Computed properties of Ba2Zr2O5 (P4/mmm)

The starting structure is a calculated one from the Alexandria database (agm002174377).

r2SCAN: meta-GGA DFT (VASP), gave the structure
PBEsol: plane-wave DFT (VASP), relaxed for itself
SevenNet-0: machine-learned potential, relaxed for itself

Computing times, on virtual CPUs of a shared Intel Xeon server
Method | k-points | One run
r2SCAN (VASP) | 7×7×4 | 4.4 min on 1 CPU
PBEsol (VASP) | 7×7×4 | 2.1 min on 1 CPU
TASK (VASP) | 7×7×4 | 3.9 min on 1 CPU
SCAN (VASP) | 7×7×4 | 2.9 min on 4 CPUs
HSE06 (VASP) | 8×8×4 | 20 min on 16 CPUs
SevenNet-0 | n/a | under 1 s on 1 CPU
One run is the wall time to compute the 9-atom cell from scratch, at fixed geometry with those k-points, plus any analysis of its bands, orbitals and charges, which differs between methods. HSE06 (VASP) takes its exact exchange from every second k-point along each axis.

data_Ba2Zr2O5
_symmetry_space_group_name_H-M 'P4/mmm'
_symmetry_Int_Tables_number 123
_cell_length_a 4.206
_cell_length_b 4.206
_cell_length_c 8.301
_cell_angle_alpha 90
_cell_angle_beta 90
_cell_angle_gamma 90
loop_
_atom_site_label
_atom_site_fract_x
_atom_site_fract_y
_atom_site_fract_z
O1 0.5 0.5 0
O2 0 0.5 0.2554
Zr1 0.5 0.5 0.2529
Ba1 0 0 0
Ba2 0 0 0.5

Zr has 5 O at 2.10 Å.

At 0 K, local-orbital LDA in the program SIESTA finds no imaginary vibration at the zone centre.

Property | Method and value
Formation energy (eV/atom) | r2SCAN gives −3.288, PBEsol gives −3.091, SevenNet-0 gives −2.910
Volume per atom (Å³) | r2SCAN gives 16.32, PBEsol gives 15.90, SevenNet-0 gives 16.96
Bulk modulus (GPa) | r2SCAN gives 117, PBEsol gives 118, SevenNet-0 gives 115
Shear modulus (GPa) | r2SCAN gives 78, PBEsol gives 74, SevenNet-0 gives 59
Debye temperature from elasticity (K) | r2SCAN gives 466, PBEsol gives 451, SevenNet-0 gives 409
Highest TO phonon at Γ (cm⁻¹) | SevenNet-0 gives 430

It has no band gap in r2SCAN. Local-orbital LDA in the program SIESTA disagrees on the highest TO phonon at Γ, giving 580 cm⁻¹.